Relaxed structures: Ir3PtAl4

One point defect at a time was put into Ir3PtAl4: Ir vacancy (next to 8 Al, 5 Ir and 1 Pt); Al-on-Pt antisite; H interstitial. The perfect cell has 32 atoms. Its lattice was held, and the atoms relaxed.

A neutral Ir vacancy (next to 8 Al, 5 Ir and 1 Pt) in Ir3PtAl4 (P4/mmm), 32-atom cell, relaxed in r2SCAN:
{"group": "I4mm", "cell": {"a": 5.842, "c": 25.715}, "sites": [["Al", "8c", 0.2446, 0.2446, 0.062], ["Al", "8c", 0.2465, 0.2465, 0.181], ["Al", "8c", 0.2486, 0.2486, 0.8171], ["Al", "8c", 0.2489, 0.2489, 0.44], ["Ir", "2a", 0, 0, 0.0008], ["Ir", "2a", 0, 0, 0.3781], ["Ir", "2a", 0, 0, 0.5016], ["Ir", "2a", 0, 0, 0.6209], ["Ir", "2a", 0, 0, 0.8794], ["Ir", "4b", 0, 0.5, 0.0006], ["Ir", "4b", 0, 0.5, 0.1206], ["Ir", "4b", 0, 0.5, 0.3794], ["Pt", "2a", 0, 0, 0.2407], ["Pt", "2a", 0, 0, 0.7428], ["Pt", "4b", 0, 0.5, 0.2563]]}

A neutral Ir vacancy (next to 8 Al, 5 Ir and 1 Pt) in Ir3PtAl4 (P4/mmm), 32-atom cell, relaxed in PBEsol:
{"group": "I4mm", "cell": {"a": 5.821, "c": 25.784}, "sites": [["Al", "8c", 0.2444, 0.2444, 0.0621], ["Al", "8c", 0.246, 0.246, 0.1811], ["Al", "8c", 0.2485, 0.2485, 0.8168], ["Al", "8c", 0.2486, 0.2486, 0.44], ["Ir", "2a", 0, 0, 0.0006], ["Ir", "2a", 0, 0, 0.3776], ["Ir", "2a", 0, 0, 0.5019], ["Ir", "2a", 0, 0, 0.6214], ["Ir", "2a", 0, 0, 0.8793], ["Ir", "4b", 0, 0.5, 0.0008], ["Ir", "4b", 0, 0.5, 0.1211], ["Ir", "4b", 0, 0.5, 0.3791], ["Pt", "2a", 0, 0, 0.2421], ["Pt", "2a", 0, 0, 0.7439], ["Pt", "4b", 0, 0.5, 0.2548]]}

A neutral Al-on-Pt antisite in Ir3PtAl4 (P4/mmm), 32-atom cell, relaxed in r2SCAN:
{"group": "I4/mmm", "cell": {"a": 5.842, "c": 25.715}, "sites": [["Al", "2a", 0, 0, 0], ["Al", "16m", 0.2438, 0.2438, 0.432], ["Al", "16m", 0.2476, 0.2476, 0.1894], ["Ir", "4d", 0, 0.5, 0.25], ["Ir", "4e", 0, 0, 0.1243], ["Ir", "4e", 0, 0, 0.2498], ["Ir", "4e", 0, 0, 0.3699], ["Ir", "8g", 0, 0.5, 0.1288], ["Pt", "2b", 0, 0, 0.5], ["Pt", "4c", 0, 0.5, 0]]}

A neutral Al-on-Pt antisite in Ir3PtAl4 (P4/mmm), 32-atom cell, relaxed in PBEsol:
{"group": "I4/mmm", "cell": {"a": 5.821, "c": 25.784}, "sites": [["Al", "2a", 0, 0, 0], ["Al", "16m", 0.2438, 0.2438, 0.432], ["Al", "16m", 0.2475, 0.2475, 0.1894], ["Ir", "4d", 0, 0.5, 0.25], ["Ir", "4e", 0, 0, 0.1243], ["Ir", "4e", 0, 0, 0.25], ["Ir", "4e", 0, 0, 0.37], ["Ir", "8g", 0, 0.5, 0.1287], ["Pt", "2b", 0, 0, 0.5], ["Pt", "4c", 0, 0.5, 0]]}

A neutral H interstitial in Ir3PtAl4 (P4/mmm), 32-atom cell, relaxed in r2SCAN:
{"group": "Imm2", "cell": {"a": 5.842, "b": 5.842, "c": 25.715}, "sites": [["Al", "4d", 0, 0.2266, 0.4385], ["Al", "4d", 0, 0.2407, 0.0687], ["Al", "4d", 0, 0.247, 0.3102], ["Al", "4d", 0, 0.2479, 0.6898], ["Al", "4d", 0, 0.2521, 0.1897], ["Al", "4d", 0, 0.2545, 0.8099], ["Al", "4d", 0, 0.2587, 0.5684], ["Al", "4d", 0, 0.2589, 0.9349], ["H", "2b", 0, 0.5, 0.3996], ["Ir", "4c", 0.2409, 0, 0.8706], ["Ir", "4c", 0.2492, 0, 0.3718], ["Ir", "4c", 0.2496, 0.5, 0.2503], ["Ir", "4c", 0.2497, 0.5, 0.6303], ["Ir", "4c", 0.2498, 0, 0.2498], ["Ir", "4c", 0.25, 0, 0.6289], ["Pt", "4c", 0.2481, 0.5, 0.0088], ["Pt", "4c", 0.2497, 0.5, 0.4961]]}

A neutral H interstitial in Ir3PtAl4 (P4/mmm), 32-atom cell, relaxed in PBEsol:
{"group": "Imm2", "cell": {"a": 5.821, "b": 5.821, "c": 25.784}, "sites": [["Al", "4d", 0, 0.227, 0.4384], ["Al", "4d", 0, 0.241, 0.0686], ["Al", "4d", 0, 0.2473, 0.3104], ["Al", "4d", 0, 0.2475, 0.6898], ["Al", "4d", 0, 0.2525, 0.1896], ["Al", "4d", 0, 0.2546, 0.8099], ["Al", "4d", 0, 0.2583, 0.5683], ["Al", "4d", 0, 0.2585, 0.935], ["H", "2b", 0, 0.5, 0.3999], ["Ir", "4c", 0.2399, 0, 0.871], ["Ir", "4c", 0.2495, 0.5, 0.2504], ["Ir", "4c", 0.2495, 0, 0.3721], ["Ir", "4c", 0.2496, 0, 0.2497], ["Ir", "4c", 0.2497, 0.5, 0.6302], ["Ir", "4c", 0.2499, 0, 0.6284], ["Pt", "4c", 0.248, 0.5, 0.0082], ["Pt", "4c", 0.2497, 0.5, 0.4966]]}
